Relaxed structures: Fe2CoPd

In Fe2CoPd, every Pd atom was replaced by Mn or Ni. Each began in the structure of Fe2CoPd, and the atoms and the lattice relaxed within its symmetry.

Fe2CoMn (P4/mmm), spin-polarized, relaxed in PBEsol (VASP) (doubtful):
{"group": "P4/mmm", "cell": {"a": 2.435, "c": 6.969}, "sites": [["Co", "1c", 0.5, 0.5, 0], ["Fe", "2g", 0, 0, 0.2503], ["Mn", "1d", 0.5, 0.5, 0.5]]}

Fe2CoNi (P4/mmm), spin-polarized, relaxed in PBEsol (VASP):
{"group": "P4/mmm", "cell": {"a": 2.474, "c": 7.015}, "sites": [["Co", "1c", 0.5, 0.5, 0], ["Fe", "2g", 0, 0, 0.2486], ["Ni", "1d", 0.5, 0.5, 0.5]]}

Fe2CoMn (P4/mmm), held on the lattice of Fe2CoPd, spin-polarized, relaxed in PBEsol (VASP):
{"group": "P4/mmm", "cell": {"a": 2.694, "c": 6.668}, "sites": [["Co", "1c", 0.5, 0.5, 0], ["Fe", "2g", 0, 0, 0.2355], ["Mn", "1d", 0.5, 0.5, 0.5]]}
